Crystal record: K3NiVO4 (Cmcm)

The starting structure is that of K3Ni2O4 (Cmcm), with the Ni on one of its sites replaced by V.

VASP relaxed the atoms and the lattice in PBE+U, with PBE PAW potentials (O, K_sv, V_pv, Ni_pv), a 520 eV cutoff, Gaussian smearing of 0.05 eV, U = 3.25 eV on V d, U = 6.2 eV on Ni d and 5×5×2 k-points along the computed cell's own vectors. r2SCAN was run once at that geometry, with no U, from the same starting spins. The spins are collinear and spin–orbit coupling is left out, so no moment has an orbital part. An atom's moment is the part within a sphere round it, so the atoms' moments needn't add up to the cell's. In a test, a search of spin orders like the one below ended with antiparallel spins for three in four known antiferromagnets, and with parallel ones for seven in eight ferromagnets.

Computing times, on virtual CPUs of a shared Intel Xeon server
Method | k-points | Work | Runs | Total CPU time
PBE+U (VASP) | 5×5×2 | 1 cell of 18 atoms, relaxed | 10 | 14 h
r2SCAN (VASP) | 5×5×2 | 1 cell of 18 atoms, fixed geometry | 1 | 2.6 h
A total includes any relaxation, mostly from another method's geometry, and further runs for band edges, spin states, other properties or references, whose cells and meshes can differ.

The PBE+U formation energy is against the pure elements, each relaxed by the same method but with no U on V or Ni. It includes the fitted corrections of Wang et al. (2021) that the Materials Project uses: −0.687 eV for each O, −1.700 eV for each V and −2.541 eV for each Ni. In a test on known compounds, such values lay typically 0.05 eV per atom from measured enthalpies, and over 0.18 in one case of ten. It doesn't show whether the crystal is stable against other compounds.

Property | Method and value
Net spin moment of the 18-atom cell | PBE+U gives 0.00 μB, r2SCAN gives 2.48 μB
Formation energy | PBE+U gives −1.646 eV/atom
Volume | PBE+U gives 17.75 Å³ per atom

In PBE+U the state given has no atom with a moment of 0.1 μB or more, and a gap at the computed k-points. Its spins started with sizes of 3 μB on V and 3 μB on Ni. The crystal was first relaxed from a start with parallel spins, and two other patterns of signs were then tried at that geometry. The lower lay 233 meV per atom of Ni or V below the first state, so it was relaxed in its turn and is the one given. The first had parallel spins, with a net moment of 2.25 μB for this cell. An order that wasn't tried may lie lower. The relaxation kept the symmetry of the atoms and their starting spins. Any distortions of under 0.02 Å were then averaged out. r2SCAN reached another spin state than PBE+U did.

The crystal is orthorhombic, Cmcm (No. 63), with a = 6.239 Å, b = 9.470 Å, c = 10.816 Å. These and the sites are of the conventional cell, and the computed one has 18 atoms.

Element | Site | Position | Spin moment in PBE+U (μB) | Spin moment in r2SCAN (μB)
O | 16h | 0.2949, 0.0627, 0.1206 | 0.00 | −0.03
K | 4c | 0, 0.1927, 1/4 | 0.00 | 0.00
K | 8f | 0, 0.1481, 0.5698 | 0.00 | 0.00
V | 4c | 0, 0.5535, 1/4 | 0.00 | 0.99
Ni | 4b | 0, 1/2, 0 | 0.00 | 0.20